Relaxed structures: MnNiSn

Films of MnNiSn were cut with (10-10) or (11-20) faces. Each has the bulk's composition, and bare surfaces. The in-plane lattice was held at the bulk's, and all atoms relaxed.

The (10-10) surface of MnNiSn (P63/mmc), 11.2 Å film, spin-polarized, relaxed in r2SCAN:
18
Lattice="4.369 0 0 0 5.5403 0 0 0 22.9447" pbc="T T F"
Sn 0 4.155 6.274
Ni 0 1.385 6.531
Mn 2.185 0.007 7.539
Mn 2.185 2.763 7.539
Ni 0 4.155 8.933
Sn 0 1.385 8.966
Sn 2.185 4.155 10.136
Ni 2.185 1.385 10.286
Mn 0 0 11.472
Mn 0 2.77 11.472
Ni 2.185 4.155 12.659
Sn 2.185 1.385 12.809
Ni 0 1.385 14.011
Sn 0 4.155 13.979
Mn 2.185 2.777 15.406
Mn 2.185 5.533 15.406
Ni 0 4.155 16.413
Sn 0 1.385 16.671

The (10-10) surface of MnNiSn (P63/mmc), 11.2 Å film, spin-polarized, relaxed in PBEsol:
18
Lattice="4.3062 0 0 0 5.3576 0 0 0 22.9447" pbc="T T F"
Sn 0 4.018 6.325
Ni 0 1.339 6.593
Mn 2.153 0.003 7.614
Mn 2.153 2.676 7.614
Ni 0 4.018 8.922
Sn 0 1.339 9.017
Sn 2.153 4.018 10.153
Ni 2.153 1.339 10.303
Mn 0 0 11.472
Mn 0 2.679 11.472
Ni 2.153 4.018 12.641
Sn 2.153 1.339 12.792
Sn 0 4.018 13.928
Ni 0 1.339 14.023
Mn 2.153 2.682 15.33
Mn 2.153 5.354 15.33
Ni 0 4.018 16.352
Sn 0 1.339 16.619
